Relaxed structures: CoNi5Si6

In CoNi5Si6, every Co atom was replaced by Mo, Ru or Pt. Each began in the structure of CoNi5Si6, and the atoms and the lattice relaxed within its symmetry.

CoNi5Si6 (Pmm2), relaxed in LDA (VASP):
{"group": "Pmm2", "cell": {"a": 2.94, "b": 3.235, "c": 13.924}, "sites": [["Co", "1d", 0.5, 0.5, 0.4458], ["Ni", "1a", 0, 0, 0.2177], ["Ni", "1a", 0, 0, 0.5549], ["Ni", "1a", 0, 0, 0.8855], ["Ni", "1d", 0.5, 0.5, 0.1139], ["Ni", "1d", 0.5, 0.5, 0.7814], ["Si", "1a", 0, 0, 0.0534], ["Si", "1a", 0, 0, 0.388], ["Si", "1a", 0, 0, 0.7192], ["Si", "1d", 0.5, 0.5, 0.2822], ["Si", "1d", 0.5, 0.5, 0.6113], ["Si", "1d", 0.5, 0.5, 0.9467]]}

CoNi5Si6 (Pmm2), relaxed in mBEEF (VASP):
{"group": "Pmm2", "cell": {"a": 2.945, "b": 3.23, "c": 13.977}, "sites": [["Co", "1d", 0.5, 0.5, 0.4454], ["Ni", "1a", 0, 0, 0.2183], ["Ni", "1a", 0, 0, 0.5551], ["Ni", "1a", 0, 0, 0.8859], ["Ni", "1d", 0.5, 0.5, 0.1134], ["Ni", "1d", 0.5, 0.5, 0.7809], ["Si", "1a", 0, 0, 0.0535], ["Si", "1a", 0, 0, 0.3883], ["Si", "1a", 0, 0, 0.7191], ["Si", "1d", 0.5, 0.5, 0.2827], ["Si", "1d", 0.5, 0.5, 0.6109], ["Si", "1d", 0.5, 0.5, 0.9465]]}

CoNi5Si6 (Pmm2), relaxed in HSE06 (our DFT code):
{"group": "Pmm2", "cell": {"a": 2.98, "b": 3.228, "c": 13.978}, "sites": [["Co", "1d", 0.5, 0.5, 0.4455], ["Ni", "1a", 0, 0, 0.2176], ["Ni", "1a", 0, 0, 0.5549], ["Ni", "1a", 0, 0, 0.8855], ["Ni", "1d", 0.5, 0.5, 0.1138], ["Ni", "1d", 0.5, 0.5, 0.7813], ["Si", "1a", 0, 0, 0.0534], ["Si", "1a", 0, 0, 0.3882], ["Si", "1a", 0, 0, 0.7186], ["Si", "1d", 0.5, 0.5, 0.2835], ["Si", "1d", 0.5, 0.5, 0.6107], ["Si", "1d", 0.5, 0.5, 0.9469]]}

CoNi5Si6 (Pmm2), relaxed in WC (SIESTA):
{"group": "Pmm2", "cell": {"a": 2.963, "b": 3.24, "c": 14.079}, "sites": [["Co", "1d", 0.5, 0.5, 0.446], ["Ni", "1a", 0, 0, 0.2176], ["Ni", "1a", 0, 0, 0.5546], ["Ni", "1a", 0, 0, 0.8854], ["Ni", "1d", 0.5, 0.5, 0.1143], ["Ni", "1d", 0.5, 0.5, 0.7815], ["Si", "1a", 0, 0, 0.0528], ["Si", "1a", 0, 0, 0.3873], ["Si", "1a", 0, 0, 0.7188], ["Si", "1d", 0.5, 0.5, 0.2824], ["Si", "1d", 0.5, 0.5, 0.612], ["Si", "1d", 0.5, 0.5, 0.9473]]}

MoNi5Si6 (P4mm), relaxed in r2SCAN (our DFT code):
{"group": "P4mm", "cell": {"a": 3.14, "c": 14.474}, "sites": [["Mo", "1b", 0.5, 0.5, 0.4486], ["Ni", "1a", 0, 0, 0.2071], ["Ni", "1a", 0, 0, 0.5683], ["Ni", "1a", 0, 0, 0.8879], ["Ni", "1b", 0.5, 0.5, 0.1077], ["Ni", "1b", 0.5, 0.5, 0.7886], ["Si", "1a", 0, 0, 0.0485], ["Si", "1a", 0, 0, 0.3709], ["Si", "1a", 0, 0, 0.7269], ["Si", "1b", 0.5, 0.5, 0.2713], ["Si", "1b", 0.5, 0.5, 0.6263], ["Si", "1b", 0.5, 0.5, 0.9479]]}

MoNi5Si6 (P4mm), relaxed in mBEEF (VASP):
{"group": "P4mm", "cell": {"a": 3.116, "c": 14.458}, "sites": [["Mo", "1b", 0.5, 0.5, 0.4485], ["Ni", "1a", 0, 0, 0.2082], ["Ni", "1a", 0, 0, 0.5669], ["Ni", "1a", 0, 0, 0.8885], ["Ni", "1b", 0.5, 0.5, 0.1078], ["Ni", "1b", 0.5, 0.5, 0.788], ["Si", "1a", 0, 0, 0.0498], ["Si", "1a", 0, 0, 0.3718], ["Si", "1a", 0, 0, 0.7274], ["Si", "1b", 0.5, 0.5, 0.2709], ["Si", "1b", 0.5, 0.5, 0.625], ["Si", "1b", 0.5, 0.5, 0.9472]]}

MoNi5Si6 (P4mm), relaxed in HSE06 (our DFT code):
{"group": "P4mm", "cell": {"a": 3.134, "c": 14.46}, "sites": [["Mo", "1b", 0.5, 0.5, 0.4484], ["Ni", "1a", 0, 0, 0.2074], ["Ni", "1a", 0, 0, 0.5679], ["Ni", "1a", 0, 0, 0.8878], ["Ni", "1b", 0.5, 0.5, 0.1076], ["Ni", "1b", 0.5, 0.5, 0.7884], ["Si", "1a", 0, 0, 0.0492], ["Si", "1a", 0, 0, 0.3722], ["Si", "1a", 0, 0, 0.7274], ["Si", "1b", 0.5, 0.5, 0.2711], ["Si", "1b", 0.5, 0.5, 0.6253], ["Si", "1b", 0.5, 0.5, 0.9473]]}

MoNi5Si6 (P4mm), relaxed in HSE12s+SOC (our DFT code):
{"group": "P4mm", "cell": {"a": 3.123, "c": 14.429}, "sites": [["Mo", "1b", 0.5, 0.5, 0.4484], ["Ni", "1a", 0, 0, 0.2073], ["Ni", "1a", 0, 0, 0.5679], ["Ni", "1a", 0, 0, 0.888], ["Ni", "1b", 0.5, 0.5, 0.1075], ["Ni", "1b", 0.5, 0.5, 0.7885], ["Si", "1a", 0, 0, 0.0494], ["Si", "1a", 0, 0, 0.3719], ["Si", "1a", 0, 0, 0.7278], ["Si", "1b", 0.5, 0.5, 0.2709], ["Si", "1b", 0.5, 0.5, 0.6252], ["Si", "1b", 0.5, 0.5, 0.9471]]}

MoNi5Si6 (P4mm), relaxed in WC (SIESTA):
{"group": "P4mm", "cell": {"a": 3.13, "c": 14.542}, "sites": [["Mo", "1b", 0.5, 0.5, 0.4489], ["Ni", "1a", 0, 0, 0.2074], ["Ni", "1a", 0, 0, 0.5678], ["Ni", "1a", 0, 0, 0.8878], ["Ni", "1b", 0.5, 0.5, 0.1081], ["Ni", "1b", 0.5, 0.5, 0.7884], ["Si", "1a", 0, 0, 0.0492], ["Si", "1a", 0, 0, 0.3711], ["Si", "1a", 0, 0, 0.727], ["Si", "1b", 0.5, 0.5, 0.2712], ["Si", "1b", 0.5, 0.5, 0.6255], ["Si", "1b", 0.5, 0.5, 0.9476]]}

RuNi5Si6 (Pmm2), relaxed in r2SCAN (our DFT code):
{"group": "Pmm2", "cell": {"a": 2.964, "b": 3.295, "c": 14.301}, "sites": [["Ni", "1a", 0, 0, 0.1126], ["Ni", "1a", 0, 0, 0.434], ["Ni", "1a", 0, 0, 0.788], ["Ni", "1d", 0.5, 0.5, 0.2143], ["Ni", "1d", 0.5, 0.5, 0.89], ["Ru", "1d", 0.5, 0.5, 0.5552], ["Si", "1a", 0, 0, 0.2759], ["Si", "1a", 0, 0, 0.6219], ["Si", "1a", 0, 0, 0.9496], ["Si", "1d", 0.5, 0.5, 0.0525], ["Si", "1d", 0.5, 0.5, 0.3804], ["Si", "1d", 0.5, 0.5, 0.7256]]}

RuNi5Si6 (Pmm2), relaxed in mBEEF (VASP):
{"group": "Pmm2", "cell": {"a": 2.944, "b": 3.272, "c": 14.269}, "sites": [["Ni", "1a", 0, 0, 0.1125], ["Ni", "1a", 0, 0, 0.4342], ["Ni", "1a", 0, 0, 0.7875], ["Ni", "1d", 0.5, 0.5, 0.2149], ["Ni", "1d", 0.5, 0.5, 0.8901], ["Ru", "1d", 0.5, 0.5, 0.5552], ["Si", "1a", 0, 0, 0.2752], ["Si", "1a", 0, 0, 0.6211], ["Si", "1a", 0, 0, 0.9488], ["Si", "1d", 0.5, 0.5, 0.0533], ["Si", "1d", 0.5, 0.5, 0.3814], ["Si", "1d", 0.5, 0.5, 0.726]]}

RuNi5Si6 (Pmm2), relaxed in HSE06 (our DFT code):
{"group": "Pmm2", "cell": {"a": 2.961, "b": 3.29, "c": 14.272}, "sites": [["Ni", "1a", 0, 0, 0.1126], ["Ni", "1a", 0, 0, 0.4341], ["Ni", "1a", 0, 0, 0.788], ["Ni", "1d", 0.5, 0.5, 0.2144], ["Ni", "1d", 0.5, 0.5, 0.89], ["Ru", "1d", 0.5, 0.5, 0.5556], ["Si", "1a", 0, 0, 0.2756], ["Si", "1a", 0, 0, 0.6206], ["Si", "1a", 0, 0, 0.9489], ["Si", "1d", 0.5, 0.5, 0.0532], ["Si", "1d", 0.5, 0.5, 0.3814], ["Si", "1d", 0.5, 0.5, 0.7255]]}

RuNi5Si6 (Pmm2), relaxed in HSE12s+SOC (our DFT code):
{"group": "Pmm2", "cell": {"a": 2.955, "b": 3.27, "c": 14.242}, "sites": [["Ni", "1a", 0, 0, 0.1126], ["Ni", "1a", 0, 0, 0.4341], ["Ni", "1a", 0, 0, 0.7879], ["Ni", "1d", 0.5, 0.5, 0.2145], ["Ni", "1d", 0.5, 0.5, 0.89], ["Ru", "1d", 0.5, 0.5, 0.5557], ["Si", "1a", 0, 0, 0.2754], ["Si", "1a", 0, 0, 0.6208], ["Si", "1a", 0, 0, 0.9489], ["Si", "1d", 0.5, 0.5, 0.0532], ["Si", "1d", 0.5, 0.5, 0.3812], ["Si", "1d", 0.5, 0.5, 0.7258]]}

RuNi5Si6 (Pmm2), relaxed in WC (SIESTA):
{"group": "Pmm2", "cell": {"a": 2.989, "b": 3.259, "c": 14.374}, "sites": [["Ni", "1a", 0, 0, 0.1128], ["Ni", "1a", 0, 0, 0.4341], ["Ni", "1a", 0, 0, 0.788], ["Ni", "1d", 0.5, 0.5, 0.2143], ["Ni", "1d", 0.5, 0.5, 0.8899], ["Ru", "1d", 0.5, 0.5, 0.5541], ["Si", "1a", 0, 0, 0.2756], ["Si", "1a", 0, 0, 0.6224], ["Si", "1a", 0, 0, 0.9495], ["Si", "1d", 0.5, 0.5, 0.0527], ["Si", "1d", 0.5, 0.5, 0.3804], ["Si", "1d", 0.5, 0.5, 0.7261]]}

PtNi5Si6 (Pmm2), relaxed in LDA (VASP):
{"group": "Pmm2", "cell": {"a": 3.072, "b": 3.245, "c": 14.091}, "sites": [["Ni", "1a", 0, 0, 0.2151], ["Ni", "1a", 0, 0, 0.5622], ["Ni", "1a", 0, 0, 0.8866], ["Ni", "1d", 0.5, 0.5, 0.1101], ["Ni", "1d", 0.5, 0.5, 0.785], ["Pt", "1d", 0.5, 0.5, 0.4481], ["Si", "1a", 0, 0, 0.0505], ["Si", "1a", 0, 0, 0.3789], ["Si", "1a", 0, 0, 0.7247], ["Si", "1d", 0.5, 0.5, 0.2701], ["Si", "1d", 0.5, 0.5, 0.6219], ["Si", "1d", 0.5, 0.5, 0.9468]]}

PtNi5Si6 (Pmm2), relaxed in r2SCAN (our DFT code):
{"group": "Pmm2", "cell": {"a": 3.108, "b": 3.265, "c": 14.141}, "sites": [["Ni", "1a", 0, 0, 0.2155], ["Ni", "1a", 0, 0, 0.5618], ["Ni", "1a", 0, 0, 0.8864], ["Ni", "1d", 0.5, 0.5, 0.1105], ["Ni", "1d", 0.5, 0.5, 0.7849], ["Pt", "1d", 0.5, 0.5, 0.4475], ["Si", "1a", 0, 0, 0.0498], ["Si", "1a", 0, 0, 0.379], ["Si", "1a", 0, 0, 0.7236], ["Si", "1d", 0.5, 0.5, 0.2712], ["Si", "1d", 0.5, 0.5, 0.6221], ["Si", "1d", 0.5, 0.5, 0.9476]]}

PtNi5Si6 (Pmm2), relaxed in mBEEF (VASP):
{"group": "Pmm2", "cell": {"a": 3.037, "b": 3.269, "c": 14.151}, "sites": [["Ni", "1a", 0, 0, 0.216], ["Ni", "1a", 0, 0, 0.5617], ["Ni", "1a", 0, 0, 0.887], ["Ni", "1d", 0.5, 0.5, 0.1102], ["Ni", "1d", 0.5, 0.5, 0.7841], ["Pt", "1d", 0.5, 0.5, 0.4475], ["Si", "1a", 0, 0, 0.0508], ["Si", "1a", 0, 0, 0.3798], ["Si", "1a", 0, 0, 0.7243], ["Si", "1d", 0.5, 0.5, 0.2709], ["Si", "1d", 0.5, 0.5, 0.6209], ["Si", "1d", 0.5, 0.5, 0.9467]]}

PtNi5Si6 (Pmm2), relaxed in HSE06 (our DFT code):
{"group": "Pmm2", "cell": {"a": 3.092, "b": 3.266, "c": 14.137}, "sites": [["Ni", "1a", 0, 0, 0.2154], ["Ni", "1a", 0, 0, 0.5618], ["Ni", "1a", 0, 0, 0.8865], ["Ni", "1d", 0.5, 0.5, 0.1106], ["Ni", "1d", 0.5, 0.5, 0.7847], ["Pt", "1d", 0.5, 0.5, 0.4477], ["Si", "1a", 0, 0, 0.0503], ["Si", "1a", 0, 0, 0.3792], ["Si", "1a", 0, 0, 0.7241], ["Si", "1d", 0.5, 0.5, 0.2709], ["Si", "1d", 0.5, 0.5, 0.6217], ["Si", "1d", 0.5, 0.5, 0.947]]}

PtNi5Si6 (Pmm2), relaxed in HSE12s+SOC (our DFT code):
{"group": "Pmm2", "cell": {"a": 3.075, "b": 3.258, "c": 14.106}, "sites": [["Ni", "1a", 0, 0, 0.2156], ["Ni", "1a", 0, 0, 0.5618], ["Ni", "1a", 0, 0, 0.8866], ["Ni", "1d", 0.5, 0.5, 0.1105], ["Ni", "1d", 0.5, 0.5, 0.7846], ["Pt", "1d", 0.5, 0.5, 0.4478], ["Si", "1a", 0, 0, 0.0503], ["Si", "1a", 0, 0, 0.3791], ["Si", "1a", 0, 0, 0.7244], ["Si", "1d", 0.5, 0.5, 0.2707], ["Si", "1d", 0.5, 0.5, 0.6217], ["Si", "1d", 0.5, 0.5, 0.9469]]}

PtNi5Si6 (Pmm2), relaxed in WC (SIESTA):
{"group": "Pmm2", "cell": {"a": 3.081, "b": 3.253, "c": 14.276}, "sites": [["Ni", "1a", 0, 0, 0.2148], ["Ni", "1a", 0, 0, 0.5625], ["Ni", "1a", 0, 0, 0.8866], ["Ni", "1d", 0.5, 0.5, 0.1102], ["Ni", "1d", 0.5, 0.5, 0.785], ["Pt", "1d", 0.5, 0.5, 0.4485], ["Si", "1a", 0, 0, 0.0501], ["Si", "1a", 0, 0, 0.3781], ["Si", "1a", 0, 0, 0.7244], ["Si", "1d", 0.5, 0.5, 0.2705], ["Si", "1d", 0.5, 0.5, 0.6222], ["Si", "1d", 0.5, 0.5, 0.9471]]}
